Relaxed structures: Hf2SSeTe2

In Hf2SSeTe2, one S atom in 4 (site 2 of 2) was replaced by Cl, As or I. All runs used one cell of 24 atoms, in which the atoms and the lattice relaxed.

Cl substituting for S (site 2 of 2) in Hf2SSeTe2 (Cm), 1 in 4, relaxed in PBE+D3(BJ):
24
Lattice="-1.5381 3.7652 6.3256 1.5381 3.7653 -6.3256 -13.1818 1.8825 -0.1341" pbc="T T T"
S -0.396 3.764 -4.642
Te -3.983 3.765 -3.275
Te -7.781 5.651 -3.067
Se -11.251 5.648 -1.963
Hf -6.216 7.531 -1.589
Se -1.383 1.884 -1.53
Hf -6.267 3.765 -1.533
Se -1.381 5.647 -1.53
Te -4.689 1.867 -0.079
Hf -0.137 3.763 -0.112
Te -4.689 5.663 -0.079
S -8.121 3.765 0.211
Cl -8.172 7.53 0.172
Te -11.725 3.765 1.24
Te -11.73 7.53 1.245
Hf -7.02 1.955 1.564
Hf -7.02 5.575 1.564
S -1.938 3.766 1.684
Hf -0.877 1.882 3.061
Te -5.453 3.765 3.071
Hf -0.878 5.649 3.062
Te -9.319 5.644 3.258
Se -12.79 5.647 4.361
Hf -1.675 3.767 6.214

As substituting for S (site 2 of 2) in Hf2SSeTe2 (Cm), 1 in 4, relaxed in PBE+D3(BJ):
24
Lattice="-1.5484 3.7656 6.3304 1.5482 3.7651 -6.3301 -13.1274 1.883 -0.0996" pbc="T T T"
Hf -5.519 5.636 -4.808
S -0.351 3.768 -4.643
Te -3.947 3.765 -3.246
Te -7.754 5.64 -3.042
Se -11.159 5.646 -1.924
Se -1.341 1.883 -1.523
Hf -6.247 3.765 -1.505
Se -1.338 5.648 -1.524
Hf -6.267 7.531 -1.506
Te -4.649 1.88 -0.059
Hf -0.103 3.769 -0.108
Te -4.648 5.651 -0.059
S -8.085 3.765 0.201
As -8.307 7.53 0.159
Te -11.638 3.766 1.286
Te -11.639 7.531 1.281
Hf -7.067 5.66 1.522
S -1.9 3.763 1.687
Hf -0.849 1.883 3.069
Te -5.503 3.765 3.088
Hf -0.858 5.648 3.076
Te -9.302 5.656 3.288
Se -12.707 5.652 4.406
Hf -1.65 3.762 6.222

I substituting for S (site 2 of 2) in Hf2SSeTe2 (Cm), 1 in 4, relaxed in PBE+D3(BJ):
24
Lattice="-1.6004 3.7815 6.355 1.601 3.7816 -6.3549 -13.2923 1.8898 -0.0325" pbc="T T T"
S -0.36 3.788 -4.622
Te -3.974 3.781 -3.282
Te -7.745 5.668 -3.082
Se -11.367 5.663 -1.814
Se -1.391 1.893 -1.486
Hf -6.256 3.781 -1.521
Se -1.369 5.671 -1.498
Te -4.708 1.87 -0.058
Hf -0.15 3.781 -0.063
Te -4.706 5.691 -0.059
I -8.571 7.562 0.049
S -8.118 3.781 0.205
Te -11.867 3.781 1.405
Te -11.909 7.562 1.441
Hf -7.041 1.984 1.596
Hf -7.039 5.578 1.597
S -1.965 3.776 1.732
Hf -0.919 1.89 3.126
Te -5.463 3.78 3.108
Hf -0.956 5.674 3.128
Te -9.345 5.675 3.272
Se -12.969 5.68 4.54
Hf -7.78 3.781 4.736
Hf -1.751 3.783 6.29
